Crystal record: Hf4PtZn (P4/mmm)

Hf4PtZn was derived from Hf4PtPd (P4/mmm) by replacing Pd by Zn.

Structure relaxed by r2SCAN in our DFT code. Relaxed separately: PBEsol (our DFT code).

Computing times, on virtual CPUs of a shared AMD EPYC server
Method | k-points | One run
r2SCAN (our DFT code) | 12×12×4 | 74 s on 1 CPU
PBEsol (our DFT code) | 12×12×4 | 55 s on 1 CPU
LAK (VASP) | 12×12×4 | not given
One run is the wall time to compute the 6-atom cell from scratch, at fixed geometry with those k-points, plus any analysis of its bands, orbitals and charges, which differs between methods.

The plasma energy is the unscreened one, from the bands' slopes on the Fermi surface, which was sampled on a fine grid of its own, and not on the k-mesh. It is not the plasmon's energy, which is shifted by transitions between bands. Among metals that have been measured, Drude fits to optical data mostly come within 10% of such values for simple and noble metals. They are up to about 40% lower for transition metals and their compounds, and lower still for strongly correlated ones. The mean over directions is a root mean square. Spin-orbit coupling can matter with Hf and Pt: in tests on metals with 5d elements, it lowered the plasma energy by 5% typically and 17% at most. The resistivity is only the part that phonons cause in a perfect, ordered crystal, by the Boltzmann equation with harmonic phonons and no thermal expansion. In tests, half of 74 compounds measured 1.1 to 2 times r2SCAN's value, or 1.2 to 2.1 times PBEsol's, in part from their defects. A quarter measured more, carbides often several times as much, and a few about a third less than was computed. Spin-orbit coupling is left out, and can matter with Hf or Pt: in tests with Ta, W, Re, Ir and Pt, leaving it out put the resistivity 4 to 36% low. The mean over directions is the inverse of the mean conductivity, and is near a polycrystal's value.

Property | r2SCAN | PBEsol
Formation energy (eV/atom) | −0.503 | −0.467
Volume per atom (Å³) | 19.39 | 18.92
Resistivity from phonons at 300 K (mean over directions), in μΩ cm | 41.5 | 39.7
Drude plasma energy (mean over directions), in eV | 3.85 | 3.85

It has no band gap in r2SCAN.

At 0 K, r2SCAN finds no imaginary vibration in a supercell of 192 atoms.

The crystal is tetragonal (P4/mmm). Its primitive cell in JSON:
{"lattice_angstrom": [[3.2676, 0.0, 0.0], [0.0, 3.2676, 0.0], [0.0, 0.0, 10.8967]], "species": ["Zn", "Hf", "Hf", "Hf", "Hf", "Pt"], "fractional": [[0.0, 0.0, 0.0], [0.0, 0.0, 0.344], [0.0, 0.0, 0.656], [0.5, 0.5, 0.1597], [0.5, 0.5, 0.8403], [0.5, 0.5, 0.5]]}